Relaxed structures: TiAu3

In TiAu3, every Ti atom was replaced by Mg, Zr or Hf. Each began in the structure of TiAu3, and the atoms and the lattice relaxed within its symmetry.

TiAu3 (I4/mmm), relaxed in r2SCAN (our DFT code):
{"group": "I4/mmm", "cell": {"a": 4.239, "c": 7.551}, "sites": [["Au", "2b", 0, 0, 0.5], ["Au", "4d", 0, 0.5, 0.25], ["Ti", "2a", 0, 0, 0]]}

TiAu3 (I4/mmm), relaxed in PBEsol (our DFT code):
{"group": "I4/mmm", "cell": {"a": 4.195, "c": 7.528}, "sites": [["Au", "2b", 0, 0, 0.5], ["Au", "4d", 0, 0.5, 0.25], ["Ti", "2a", 0, 0, 0]]}

TiAu3 (I4/mmm), relaxed in rMS-RPBEl (VASP):
{"group": "I4/mmm", "cell": {"a": 4.221, "c": 7.52}, "sites": [["Au", "2b", 0, 0, 0.5], ["Au", "4d", 0, 0.5, 0.25], ["Ti", "2a", 0, 0, 0]]}

TiAu3 (I4/mmm), relaxed in r2SCAN+SOC (our DFT code):
{"group": "I4/mmm", "cell": {"a": 4.228, "c": 7.529}, "sites": [["Au", "2b", 0, 0, 0.5], ["Au", "4d", 0, 0.5, 0.25], ["Ti", "2a", 0, 0, 0]]}

TiAu3 (I4/mmm), relaxed in HSE06 (our DFT code):
{"group": "I4/mmm", "cell": {"a": 4.254, "c": 7.473}, "sites": [["Au", "2b", 0, 0, 0.5], ["Au", "4d", 0, 0.5, 0.25], ["Ti", "2a", 0, 0, 0]]}

TiAu3 (I4/mmm), relaxed in HISS (our DFT code):
{"group": "I4/mmm", "cell": {"a": 4.267, "c": 7.379}, "sites": [["Au", "2b", 0, 0, 0.5], ["Au", "4d", 0, 0.5, 0.25], ["Ti", "2a", 0, 0, 0]]}

MgAu3 (I4/mmm), relaxed in rMS-RPBEl (VASP):
{"group": "I4/mmm", "cell": {"a": 4.063, "c": 8.294}, "sites": [["Au", "2b", 0, 0, 0.5], ["Au", "4d", 0, 0.5, 0.25], ["Mg", "2a", 0, 0, 0]]}

MgAu3 (I4/mmm), relaxed in HISS (our DFT code):
{"group": "I4/mmm", "cell": {"a": 4.105, "c": 8.242}, "sites": [["Au", "2b", 0, 0, 0.5], ["Au", "4d", 0, 0.5, 0.25], ["Mg", "2a", 0, 0, 0]]}

ZrAu3 (I4/mmm), unstable to distortion according to a learned potential, relaxed in PBEsol (our DFT code):
{"group": "I4/mmm", "cell": {"a": 4.343, "c": 7.573}, "sites": [["Au", "2b", 0, 0, 0.5], ["Au", "4d", 0, 0.5, 0.25], ["Zr", "2a", 0, 0, 0]]}

ZrAu3 (I4/mmm), unstable to distortion according to a learned potential, relaxed in r2SCAN+SOC (our DFT code):
{"group": "I4/mmm", "cell": {"a": 4.375, "c": 7.602}, "sites": [["Au", "2b", 0, 0, 0.5], ["Au", "4d", 0, 0.5, 0.25], ["Zr", "2a", 0, 0, 0]]}

ZrAu3 (I4/mmm), unstable to distortion according to a learned potential, relaxed in HSE06 (our DFT code):
{"group": "I4/mmm", "cell": {"a": 4.394, "c": 7.575}, "sites": [["Au", "2b", 0, 0, 0.5], ["Au", "4d", 0, 0.5, 0.25], ["Zr", "2a", 0, 0, 0]]}

ZrAu3 (I4/mmm), unstable to distortion according to a learned potential, relaxed in HISS (our DFT code):
{"group": "I4/mmm", "cell": {"a": 4.388, "c": 7.562}, "sites": [["Au", "2b", 0, 0, 0.5], ["Au", "4d", 0, 0.5, 0.25], ["Zr", "2a", 0, 0, 0]]}

HfAu3 (I4/mmm), unstable to distortion according to a learned potential, relaxed in PBEsol (our DFT code):
{"group": "I4/mmm", "cell": {"a": 4.29, "c": 7.669}, "sites": [["Au", "2b", 0, 0, 0.5], ["Au", "4d", 0, 0.5, 0.25], ["Hf", "2a", 0, 0, 0]]}

HfAu3 (I4/mmm), unstable to distortion according to a learned potential, relaxed in r2SCAN+SOC (our DFT code):
{"group": "I4/mmm", "cell": {"a": 4.308, "c": 7.711}, "sites": [["Au", "2b", 0, 0, 0.5], ["Au", "4d", 0, 0.5, 0.25], ["Hf", "2a", 0, 0, 0]]}

HfAu3 (I4/mmm), unstable to distortion according to a learned potential, relaxed in HSE06 (our DFT code):
{"group": "I4/mmm", "cell": {"a": 4.331, "c": 7.713}, "sites": [["Au", "2b", 0, 0, 0.5], ["Au", "4d", 0, 0.5, 0.25], ["Hf", "2a", 0, 0, 0]]}

HfAu3 (I4/mmm), unstable to distortion according to a learned potential, relaxed in HISS (our DFT code):
{"group": "I4/mmm", "cell": {"a": 4.324, "c": 7.696}, "sites": [["Au", "2b", 0, 0, 0.5], ["Au", "4d", 0, 0.5, 0.25], ["Hf", "2a", 0, 0, 0]]}

MgAu3 (I4/mmm), held on the lattice of TiAu3, relaxed in r2SCAN (our DFT code):
{"group": "I4/mmm", "cell": {"a": 4.239, "c": 7.552}, "sites": [["Au", "2b", 0, 0, 0.5], ["Au", "4d", 0, 0.5, 0.25], ["Mg", "2a", 0, 0, 0]]}

MgAu3 (I4/mmm), held on the lattice of TiAu3, relaxed in PBEsol (our DFT code):
{"group": "I4/mmm", "cell": {"a": 4.195, "c": 7.528}, "sites": [["Au", "2b", 0, 0, 0.5], ["Au", "4d", 0, 0.5, 0.25], ["Mg", "2a", 0, 0, 0]]}

MgAu3 (I4/mmm), held on the lattice of TiAu3, relaxed in r2SCAN+SOC (our DFT code):
{"group": "I4/mmm", "cell": {"a": 4.228, "c": 7.529}, "sites": [["Au", "2b", 0, 0, 0.5], ["Au", "4d", 0, 0.5, 0.25], ["Mg", "2a", 0, 0, 0]]}

MgAu3 (I4/mmm), held on the lattice of TiAu3, relaxed in HSE06 (our DFT code):
{"group": "I4/mmm", "cell": {"a": 4.254, "c": 7.475}, "sites": [["Au", "2b", 0, 0, 0.5], ["Au", "4d", 0, 0.5, 0.25], ["Mg", "2a", 0, 0, 0]]}

MgAu3 (I4/mmm), held on the lattice of TiAu3, relaxed in HISS (our DFT code):
{"group": "I4/mmm", "cell": {"a": 4.267, "c": 7.379}, "sites": [["Au", "2b", 0, 0, 0.5], ["Au", "4d", 0, 0.5, 0.25], ["Mg", "2a", 0, 0, 0]]}
